Hexagonal Li2MoNi3O8 from first principles

The starting structure is that of Li2WCr3O8 (P63mc), with Cr replaced by Ni, and W replaced by Mo.

VASP relaxed the atoms and the lattice in PBE+U, with PBE PAW potentials (Li_sv, O, Ni_pv, Mo_pv), a 520 eV cutoff, Gaussian smearing of 0.05 eV, U = 6.2 eV on Ni d, U = 4.38 eV on Mo d and 5×5×3 k-points along the computed cell's own vectors. r2SCAN was run once at that geometry, with no U, from the same starting spins. The spins are collinear and spin–orbit coupling is left out, so no moment has an orbital part. An atom's moment is the part within a sphere round it, so the atoms' moments needn't add up to the cell's. In a test, such moments on V to Ni lay typically 0.2 to 0.4 μB from measured ordered moments. In a test, a search of spin orders like the one below ended with antiparallel spins for three in four known antiferromagnets, and with parallel ones for seven in eight ferromagnets.

Computing times, on virtual CPUs of a shared server
Method | k-points | Work | Runs | Total CPU time
PBE+U (VASP) | 5×5×3 | 1 cell of 28 atoms, relaxed | 10 | 10 h
r2SCAN (VASP) | 5×5×3 | 1 cell of 28 atoms, fixed geometry | 1 | 58 min
A total includes any relaxation, mostly from another method's geometry, and further runs for band edges, spin states, other properties or references, whose cells and meshes can differ.

In a metal, r2SCAN tends to overstate moments. The PBE+U formation energy is against the pure elements, each relaxed by the same method but with no U on Ni or Mo. It includes the fitted corrections of Wang et al. (2021) that the Materials Project uses: −0.687 eV for each O, −2.541 eV for each Ni and −3.202 eV for each Mo. In a test on known compounds, such values lay typically 0.05 eV per atom from measured enthalpies, and over 0.18 in one case of ten. It doesn't show whether the crystal is stable against other compounds.

The crystal is hexagonal, P63mc (No. 186), with a = 5.868 Å, c = 9.562 Å. These and the sites are of the conventional cell, and the computed one has 28 atoms.

Element | Site | Position | Spin moment in PBE+U (μB) | Spin moment in r2SCAN (μB)
Li | 2b | 2/3, 1/3, 0.4042 | 0.00 | 0.00
Li | 2a | 0, 0, 0.4892 | 0.00 | 0.00
O | 6c | 0.3439, 0.1720, 0.0862 | −0.03 | 0.02
O | 6c | 0.0367, 0.5183, 0.3500 | −0.03 | 0.12
O | 2b | 1/3, 2/3, 0.1143 | −0.24 | −0.09
O | 2a | 0, 0, 0.2995 | −0.21 | −0.09
Ni | 6c | 0.1704, 0.3408, 0.2150 | 1.51 | 1.16
Mo | 2b | 1/3, 2/3, 0.4897 | 0.21 | 0.18

Property | Method and value
Net spin moment of the 28-atom cell | PBE+U gives 8.00 μB, r2SCAN gives 8.00 μB
Formation energy | PBE+U gives −1.623 eV/atom
Volume | PBE+U gives 10.18 Å³ per atom

In PBE+U the state given has parallel spins, and no gap or one of under 0.1 eV. Its spins started with sizes of 3 μB on Ni and 1 μB on Mo. The crystal was first relaxed from a start with parallel spins, and two other patterns of signs were then tried at that geometry. The first state is the one given. The nearest other had antiparallel spins that cancel, and lay 34 meV per atom of Ni above it. An order that wasn't tried may lie lower. The relaxation kept the symmetry of the atoms and their starting spins. Any distortions of under 0.02 Å were then averaged out.